Relaxed structures: PbGe3O8

A uniaxial stress strained PbGe3O8 along [010]. Positive strain is tensile. Indices refer to the conventional cell of the ordered crystal (C2/m). On the tetragonal axes of the simpler crystal in which Ge and Pb aren't told apart, [010] is of the type <001>. The atoms and the rest of the lattice relaxed, so that the only stress is the imposed one.

PbGe3O8 (C2/m), -1.6% uniaxial strain along [010], relaxed in r2SCAN (VASP):
{"group": "C2/m", "cell": {"a": 9.043, "b": 5.95, "c": 4.622, "beta": 91.22}, "sites": [["Ge", "2d", 0, 0.5, 0.5], ["Ge", "4e", 0.25, 0.25, 0], ["O", "4i", 0.151, 0, 0.1468], ["O", "4i", 0.157, 0.5, 0.2054], ["O", "8j", 0.1043, 0.2768, 0.6996], ["Pb", "2c", 0, 0, 0.5]]}

PbGe3O8 (C2/m), -1.6% uniaxial strain along [010], relaxed in PBEsol (VASP):
{"group": "C2/m", "cell": {"a": 9.067, "b": 5.964, "c": 4.635, "beta": 91.19}, "sites": [["Ge", "2d", 0, 0.5, 0.5], ["Ge", "4e", 0.25, 0.25, 0], ["O", "4i", 0.1506, 0, 0.1462], ["O", "4i", 0.1577, 0.5, 0.2052], ["O", "8j", 0.1041, 0.2767, 0.6991], ["Pb", "2c", 0, 0, 0.5]]}

PbGe3O8 (C2/m), -0.8% uniaxial strain along [010], relaxed in r2SCAN (VASP):
{"group": "C2/m", "cell": {"a": 9.016, "b": 5.999, "c": 4.608, "beta": 91.27}, "sites": [["Ge", "2d", 0, 0.5, 0.5], ["Ge", "4e", 0.25, 0.25, 0], ["O", "4i", 0.1511, 0, 0.1465], ["O", "4i", 0.1569, 0.5, 0.2062], ["O", "8j", 0.1041, 0.2766, 0.6999], ["Pb", "2c", 0, 0, 0.5]]}

PbGe3O8 (C2/m), -0.8% uniaxial strain along [010], relaxed in PBEsol (VASP):
{"group": "C2/m", "cell": {"a": 9.036, "b": 6.013, "c": 4.622, "beta": 91.23}, "sites": [["Ge", "2d", 0, 0.5, 0.5], ["Ge", "4e", 0.25, 0.25, 0], ["O", "4i", 0.1505, 0, 0.1455], ["O", "4i", 0.1573, 0.5, 0.2055], ["O", "8j", 0.1042, 0.2765, 0.6989], ["Pb", "2c", 0, 0, 0.5]]}

PbGe3O8 (C2/m), +0.8% uniaxial strain along [010], relaxed in r2SCAN (VASP):
{"group": "C2/m", "cell": {"a": 8.969, "b": 6.096, "c": 4.578, "beta": 91.36}, "sites": [["Ge", "2d", 0, 0.5, 0.5], ["Ge", "4e", 0.25, 0.25, 0], ["O", "4i", 0.1516, 0, 0.1468], ["O", "4i", 0.1574, 0.5, 0.2089], ["O", "8j", 0.1033, 0.2764, 0.7013], ["Pb", "2c", 0, 0, 0.5]]}

PbGe3O8 (C2/m), +0.8% uniaxial strain along [010], relaxed in PBEsol (VASP):
{"group": "C2/m", "cell": {"a": 8.986, "b": 6.11, "c": 4.59, "beta": 91.32}, "sites": [["Ge", "2d", 0, 0.5, 0.5], ["Ge", "4e", 0.25, 0.25, 0], ["O", "4i", 0.151, 0, 0.1456], ["O", "4i", 0.1576, 0.5, 0.2081], ["O", "8j", 0.1035, 0.2762, 0.7003], ["Pb", "2c", 0, 0, 0.5]]}

PbGe3O8 (C2/m), +1.6% uniaxial strain along [010], relaxed in r2SCAN (VASP):
{"group": "C2/m", "cell": {"a": 8.945, "b": 6.144, "c": 4.564, "beta": 91.4}, "sites": [["Ge", "2d", 0, 0.5, 0.5], ["Ge", "4e", 0.25, 0.25, 0], ["O", "4i", 0.1518, 0, 0.1468], ["O", "4i", 0.1576, 0.5, 0.2101], ["O", "8j", 0.103, 0.2763, 0.7019], ["Pb", "2c", 0, 0, 0.5]]}

PbGe3O8 (C2/m), +1.6% uniaxial strain along [010], relaxed in PBEsol (VASP):
{"group": "C2/m", "cell": {"a": 8.96, "b": 6.158, "c": 4.575, "beta": 91.36}, "sites": [["Ge", "2d", 0, 0.5, 0.5], ["Ge", "4e", 0.25, 0.25, 0], ["O", "4i", 0.1511, 0, 0.1455], ["O", "4i", 0.1577, 0.5, 0.2092], ["O", "8j", 0.1033, 0.2761, 0.7008], ["Pb", "2c", 0, 0, 0.5]]}

PbGe3O8 (C2/m), +1.6% uniaxial strain along [010], other dimensions held, relaxed in r2SCAN (VASP):
{"group": "C2/m", "cell": {"a": 8.996, "b": 6.144, "c": 4.592, "beta": 91.32}, "sites": [["Ge", "2d", 0, 0.5, 0.5], ["Ge", "4e", 0.25, 0.25, 0], ["O", "4i", 0.1524, 0, 0.1473], ["O", "4i", 0.1576, 0.5, 0.2096], ["O", "8j", 0.1028, 0.2762, 0.7019], ["Pb", "2c", 0, 0, 0.5]]}

PbGe3O8 (C2/m), +1.6% uniaxial strain along [010], other dimensions held, relaxed in PBEsol (VASP):
{"group": "C2/m", "cell": {"a": 9.011, "b": 6.158, "c": 4.605, "beta": 91.28}, "sites": [["Ge", "2d", 0, 0.5, 0.5], ["Ge", "4e", 0.25, 0.25, 0], ["O", "4i", 0.1516, 0, 0.1458], ["O", "4i", 0.1577, 0.5, 0.2084], ["O", "8j", 0.1031, 0.276, 0.7005], ["Pb", "2c", 0, 0, 0.5]]}
